Relaxed structures: Hf3V4N7

In Hf3V4N7, every V atom was replaced by Mo or Ru. Each began in the structure of Hf3V4N7, and the atoms and the lattice relaxed within its symmetry.

Hf3Mo4N7 (C2/m), relaxed in PBEsol:
{"group": "C2/m", "cell": {"a": 10.215, "b": 3.058, "c": 9.534, "beta": 93.57}, "sites": [["Hf", "2a", 0, 0, 0], ["Hf", "4i", 0.1357, 0, 0.5851], ["Mo", "4i", 0.0906, 0.5, 0.2794], ["Mo", "4i", 0.2263, 0.5, 0.8479], ["N", "2d", 0, 0.5, 0.5], ["N", "4i", 0.0681, 0, 0.7903], ["N", "4i", 0.1484, 0.5, 0.0634], ["N", "4i", 0.2151, 0, 0.3659]]}

Hf3Mo4N7 (C2/m), relaxed in HSE06:
{"group": "C2/m", "cell": {"a": 10.401, "b": 3.097, "c": 9.423, "beta": 92.11}, "sites": [["Hf", "2a", 0, 0, 0], ["Hf", "4i", 0.1329, 0, 0.5807], ["Mo", "4i", 0.0946, 0.5, 0.2843], ["Mo", "4i", 0.2415, 0.5, 0.8534], ["N", "2d", 0, 0.5, 0.5], ["N", "4i", 0.0733, 0, 0.7892], ["N", "4i", 0.1398, 0.5, 0.0618], ["N", "4i", 0.2233, 0, 0.3629]]}

Hf3Ru4N7 (C2/m), unstable to distortion according to a learned potential, relaxed in PBEsol:
{"group": "C2/m", "cell": {"a": 10.052, "b": 3.23, "c": 9.088, "beta": 100.79}, "sites": [["Hf", "2a", 0, 0, 0], ["Hf", "4i", 0.1471, 0, 0.5907], ["N", "2d", 0, 0.5, 0.5], ["N", "4i", 0.0696, 0, 0.79], ["N", "4i", 0.1527, 0.5, 0.0813], ["N", "4i", 0.2039, 0, 0.3435], ["Ru", "4i", 0.0776, 0.5, 0.2926], ["Ru", "4i", 0.2172, 0.5, 0.8584]]}

Hf3Ru4N7 (C2/m), unstable to distortion according to a learned potential, relaxed in HSE06:
{"group": "C2/m", "cell": {"a": 10.058, "b": 3.235, "c": 9.155, "beta": 100.11}, "sites": [["Hf", "2a", 0, 0, 0], ["Hf", "4i", 0.1474, 0, 0.5927], ["N", "2d", 0, 0.5, 0.5], ["N", "4i", 0.0697, 0, 0.7903], ["N", "4i", 0.1505, 0.5, 0.0776], ["N", "4i", 0.2067, 0, 0.3485], ["Ru", "4i", 0.0772, 0.5, 0.2915], ["Ru", "4i", 0.2171, 0.5, 0.8585]]}

Hf3Mo4N7 (C2/m), held on the lattice of Hf3V4N7, relaxed in r2SCAN:
{"group": "C2/m", "cell": {"a": 10.025, "b": 3.037, "c": 9.403, "beta": 93.83}, "sites": [["Hf", "2a", 0, 0, 0], ["Hf", "4i", 0.1376, 0, 0.5855], ["Mo", "4i", 0.0897, 0.5, 0.278], ["Mo", "4i", 0.2241, 0.5, 0.8468], ["N", "2d", 0, 0.5, 0.5], ["N", "4i", 0.0666, 0, 0.7899], ["N", "4i", 0.1489, 0.5, 0.0608], ["N", "4i", 0.2143, 0, 0.369]]}

Hf3Mo4N7 (C2/m), held on the lattice of Hf3V4N7, relaxed in PBEsol:
{"group": "C2/m", "cell": {"a": 9.955, "b": 3.02, "c": 9.309, "beta": 94.24}, "sites": [["Hf", "2a", 0, 0, 0], ["Hf", "4i", 0.1391, 0, 0.5837], ["Mo", "4i", 0.0839, 0.5, 0.2774], ["Mo", "4i", 0.2208, 0.5, 0.845], ["N", "2d", 0, 0.5, 0.5], ["N", "4i", 0.0673, 0, 0.79], ["N", "4i", 0.152, 0.5, 0.0618], ["N", "4i", 0.2104, 0, 0.3666]]}

Hf3Mo4N7 (C2/m), held on the lattice of Hf3V4N7, relaxed in HSE06:
{"group": "C2/m", "cell": {"a": 9.999, "b": 3.027, "c": 9.398, "beta": 93.46}, "sites": [["Hf", "2a", 0, 0, 0], ["Hf", "4i", 0.1373, 0, 0.5857], ["Mo", "4i", 0.0905, 0.5, 0.2776], ["Mo", "4i", 0.2237, 0.5, 0.8472], ["N", "2d", 0, 0.5, 0.5], ["N", "4i", 0.0658, 0, 0.7897], ["N", "4i", 0.1498, 0.5, 0.0616], ["N", "4i", 0.2146, 0, 0.368]]}
